Monoclinic In3Al3As4Bi2 from first principles

This crystal was modelled from In3Al3As4Sb2 (Cm; itself made from AlAs by substitution) by replacing Sb by Bi.

We optimised the atoms and lattice with plane-wave r2SCAN in VASP, keeping the symmetry. For comparison we relaxed it with PBEsol (GPAW) and the machine-learned potential PET-OMAD-S.

Computing times, on virtual CPUs of a shared Intel Xeon server
Method | k-points | One run
r2SCAN (VASP) | 7×7×3 | not given
r2SCAN (GPAW) | 7×7×3 | 14 min on 8 CPUs
PBEsol (GPAW) | 7×7×3 | 3.6 min on 8 CPUs
rSCAN (VASP) | 7×7×3 | not given
HSE06 (VASP) | 4×4×2 | not given
PET-OMAD-S | n/a | under 1 s on 1 CPU
One run is the wall time to compute the 12-atom cell from scratch, at fixed geometry with those k-points, plus any analysis of its bands, orbitals and charges, which differs between methods.

data_In3Al3As4Bi2
_symmetry_space_group_name_H-M 'Cm'
_symmetry_Int_Tables_number 8
_cell_length_a 16.017
_cell_length_b 4.292
_cell_length_c 10.339
_cell_angle_alpha 90
_cell_angle_beta 105.83
_cell_angle_gamma 90
loop_
_atom_site_label
_atom_site_fract_x
_atom_site_fract_y
_atom_site_fract_z
Al1 0.2747 0 0.0486
Al2 0.2169 0 0.4496
Al3 0.9519 0 0.3741
As1 0.6896 0 0.994
As2 0.3954 0 0.9398
As3 0.075 0 0.2718
As4 0.7333 0 0.582
In1 0.5578 0 0.1116
In2 0.8786 0 0.7826
In3 0.6236 0 0.7316
Bi1 0.3452 0 0.3171
Bi2 0.01 0 0.6451

At 0 K, PET-OMAD-S finds no imaginary vibration in a supercell of 24 atoms.

Formation energy (eV/atom): r2SCAN gives −0.280, PBEsol gives −0.124, PET-OMAD-S gives −0.123
Volume per atom (Å³): r2SCAN gives 28.49, PBEsol gives 28.21, PET-OMAD-S gives 28.27
Bulk modulus (GPa): PET-OMAD-S gives 50

It has no band gap in r2SCAN. r2SCAN-L in the program VASP has no result, as it failed a test of convergence.